Crystal record: ZrNiSi (P-62m)

The starting structure is a calculated one from the Alexandria database (agm002187872).

How was it computed?
Structure relaxed by r2SCAN in our DFT code. Also run on that structure: the hybrid HSE06 (our DFT code) and the hybrid HSE12s+SOC (our DFT code). Relaxed separately: PBEsol (our DFT code).

Computing times, on virtual CPUs of a shared AMD EPYC server
Method | k-points | One run
r2SCAN (our DFT code) | 6×6×8 | 49 s on 1 CPU
PBEsol (our DFT code) | 6×6×8 | 32 s on 1 CPU
mBEEF (VASP) | 6×6×8 | not given
r2SCAN+rVV10+SOC (our DFT code) | 6×6×8 | 2 min on 1 CPU
HSE06 (our DFT code) | 6×6×8 | 56 s on 6 CPUs
HSE12s+SOC (our DFT code) | 6×6×8 | 3.6 min on 16 CPUs
PBEsol+DMFT (w2dynamics) | 12×8×8 | not given
One run is the wall time to compute the 9-atom cell from scratch, at fixed geometry with those k-points, plus any analysis of its bands, orbitals and charges, which differs between methods. DMFT's k-points and times are for primitive cells, which can have fewer atoms, and one run covers its bands and all the iterations of its loop.

The properties listed below are for a state with no moment on Ni. HSE06 tends to make a metal's bands too wide and its moments too large, so a GGA is often nearer to measurement. HSE12s+SOC tends to make a metal's bands too wide and its moments too large, so a GGA is often nearer to measurement. HSE12s is a refit of the screened hybrid HSE06, with more exact exchange of half the range. The density of states is a broadened average over interpolated bands, and can be 20% or more from the value at the Fermi level itself.

Where are the atoms?
The crystal is hexagonal (P-62m). Its primitive cell in POSCAR format:
ZrNiSi
1.0
6.3625 0 0
-3.1812 5.5101 0
0 0 3.8193
Si Ni Zr
3 3 3
Direct
0 0 0
0.3333 0.6667 0.5
0.6667 0.3333 0.5
0.7556 0 0.5
0.2444 0.2444 0.5
0 0.7556 0.5
0.4196 0 0
0.5804 0.5804 0
0 0.4196 0

What does the calculation predict?
Property | Method and value
Formation energy (eV/atom) | r2SCAN gives −0.858, PBEsol gives −0.908
Volume per atom (Å³) | r2SCAN gives 14.88, PBEsol gives 14.61
Bulk modulus (GPa) | PBEsol gives 174
Density of states at E_F (states/eV per atom) | r2SCAN gives 0.49, HSE06 gives 0.32, PBEsol gives 0.54, HSE12s+SOC gives 0.30
Shear modulus (GPa) | PBEsol gives 85
Debye temperature from elasticity (K) | PBEsol gives 482
Highest phonon at Γ (cm⁻¹) | PBEsol gives 427

It has no band gap in r2SCAN, and the states at the Fermi level are mainly Ni d and Zr d. It has none in HSE06 or HSE12s+SOC either. Dynamical mean-field theory (PBEsol+DMFT in w2dynamics; U = 8.5 eV and J = 0.93 eV on Ni d) describes the paramagnet at 600 K. Such results depend on U and J. The paramagnet is a Fermi liquid. It has a mass enhancement of 1.2 and no large unscreened d moment.

What is known of its stability?
At 0 K, PBEsol finds no imaginary vibration in a supercell of 144 atoms.